Relaxed structures: InS

In InS, every S atom was replaced by Se or Te. Each began in the structure of InS, and the atoms and the lattice relaxed within its symmetry.

InS (Pnnm), relaxed in LDA (GPAW):
{"group": "Pnnm", "cell": {"a": 4.269, "b": 10.591, "c": 3.91}, "sites": [["In", "4g", 0.116, 0.12, 0], ["S", "4g", 0.0056, 0.6497, 0]]}

InSe (Pnnm), relaxed in PBEsol (VASP):
{"group": "Pnnm", "cell": {"a": 4.461, "b": 11.079, "c": 4.129}, "sites": [["In", "4g", 0.1099, 0.1185, 0], ["Se", "4g", 0.0015, 0.647, 0]]}

InSe (Pnnm), relaxed in LDA (GPAW):
{"group": "Pnnm", "cell": {"a": 4.38, "b": 10.955, "c": 4.084}, "sites": [["In", "4g", 0.1066, 0.1184, 0], ["Se", "4g", 0.0003, 0.6464, 0]]}

InTe (Pnnm), relaxed in LDA (GPAW):
{"group": "Pnnm", "cell": {"a": 4.337, "b": 11.898, "c": 4.338}, "sites": [["In", "4g", 0.0002, 0.1206, 0], ["Te", "4g", 0, 0.3634, 0]]}

InSe (Pnnm), held on the lattice of InS, relaxed in PBEsol (VASP):
{"group": "Pnnm", "cell": {"a": 4.37, "b": 10.696, "c": 3.949}, "sites": [["In", "4g", 0.1144, 0.1181, 0], ["Se", "4g", 0.0266, 0.3577, 0]]}

InSe (Pnnm), held on the lattice of InS, relaxed in LDA (GPAW):
{"group": "Pnnm", "cell": {"a": 4.268, "b": 10.592, "c": 3.91}, "sites": [["In", "4g", 0.1057, 0.1189, 0], ["Se", "4g", 0.0258, 0.3587, 0]]}
